Tetragonal K2Ge2Cl3Br3 from first principles

K2Ge2Cl3Br3 was modelled from Cs2Pb2Cl3Br3 (P-4m2; itself made from CsPbBr3 by substitution) by replacing Pb by Ge, then replacing Cs by K.

Method
The geometry is from PBEsol (VASP, 500 eV cutoff) under symmetry constraints. Single-point runs followed with the hybrid HSE06@PBE (GPAW) and rSCAN (VASP). Values from the machine-learned potential PET-OMAD-S follow a separate relaxation.

Computing times, on virtual CPUs of a shared server
Method | k-points | One run
PBEsol (VASP) | 5×5×3 | not given
rSCAN (VASP) | 5×5×3 | not given
HSE06@PBE (GPAW) | 3×3×2 | 1.7 min on 2 CPUs
PET-OMAD-S | n/a | under 1 s on 1 CPU
One run is the wall time to compute the 10-atom cell from scratch, at fixed geometry with those k-points, plus any analysis of its bands, orbitals and charges, which differs between methods.

A machine-learned potential finds that this structure, once disturbed, distorts and gains at least 57 meV per atom. The formation energy's elemental references include the Br2 molecule.

Structure
The crystal is tetragonal, P-4m2 (No. 115), with a = 5.291 Å, c = 10.589 Å. Its sites are Cl 2g (1/2, 0, 0.2390), 1b (1/2, 1/2, 0); Br 2g (0, 1/2, 0.2420), 1c (1/2, 1/2, 1/2); K 1a (0, 0, 0), 1d (0, 0, 1/2); Ge 2f (1/2, 1/2, 0.2413). Ge has 3 Br at 2.65 to 2.74 and 3 Cl at 2.56 to 2.65 Å.

Stability
At 0 K, local-orbital LDA in the program CP2K finds it unstable, with imaginary vibration at the zone centre (down to 101i cm⁻¹).

Properties
Property | Method and value
Band gap (eV) | PBEsol gives 0.29, HSE06@PBE gives 0.79, rSCAN gives 0.51
Formation energy (eV/atom) | PBEsol gives −1.229, PET-OMAD-S gives −1.219
Volume per atom (Å³) | PBEsol gives 29.64, PET-OMAD-S gives 29.71
Highest TO phonon at Γ (cm⁻¹) | PET-OMAD-S gives 206

The PBEsol gap is so narrow that the bands may be crossed or inverted.